Relaxed structures: CdMnAsCl

Biaxial strain was applied to CdMnAsCl in the (10-10) plane. Positive strain is tensile. Indices refer to the conventional cell of the ordered crystal (R3m). The atoms and the rest of the lattice relaxed, so that the only stress is the imposed one.

CdMnAsCl (R3m), -2% biaxial strain in the (10-10) plane, spin-polarized, not the ground state, relaxed in PBE (VASP):
{"group": "Cm", "cell": {"a": 7.578, "b": 4.171, "c": 7.406, "beta": 111.06}, "sites": [["As", "2a", 0.1392, 0, 0.4066], ["Cd", "2a", 0.0098, 0, 0.0354], ["Cl", "2a", 0.1137, 0.5, 0.8392], ["Mn", "2a", 0.4872, 0, 0.4688]]}

CdMnAsCl (R3m), -1% biaxial strain in the (10-10) plane, spin-polarized, not the ground state, relaxed in PBE (VASP):
{"group": "Cm", "cell": {"a": 7.466, "b": 4.214, "c": 7.435, "beta": 110.09}, "sites": [["As", "2a", 0.1365, 0, 0.4046], ["Cd", "2a", 0.0114, 0, 0.0364], ["Cl", "2a", 0.1129, 0.5, 0.8378], ["Mn", "2a", 0.4892, 0, 0.4713]]}

CdMnAsCl (R3m), +1% biaxial strain in the (10-10) plane, spin-polarized, not the ground state, relaxed in PBE (VASP):
{"group": "Cm", "cell": {"a": 7.284, "b": 4.299, "c": 7.505, "beta": 108.35}, "sites": [["As", "2a", 0.3683, 0.5, 0.599], ["Cd", "2a", 0.486, 0.5, 0.9616], ["Cl", "2a", 0.3879, 0, 0.1641], ["Mn", "2a", 0.0078, 0.5, 0.5253]]}

CdMnAsCl (R3m), +2% biaxial strain in the (10-10) plane, spin-polarized, not the ground state, relaxed in PBE (VASP):
{"group": "Cm", "cell": {"a": 7.198, "b": 4.341, "c": 7.544, "beta": 107.54}, "sites": [["As", "2a", 0.1301, 0, 0.3993], ["Cd", "2a", 0.0139, 0, 0.0394], ["Cl", "2a", 0.1114, 0.5, 0.8353], ["Mn", "2a", 0.4946, 0, 0.4761]]}

CdMnAsCl (R3m), +2% biaxial strain in the (10-10) plane, other dimensions held, spin-polarized, not the ground state, relaxed in PBE (VASP):
{"group": "Cm", "cell": {"a": 7.372, "b": 4.341, "c": 7.602, "beta": 108.86}, "sites": [["As", "2a", 0.3675, 0.5, 0.5998], ["Cd", "2a", 0.4876, 0.5, 0.9607], ["Cl", "2a", 0.3882, 0, 0.1634], ["Mn", "2a", 0.0067, 0.5, 0.5262]]}
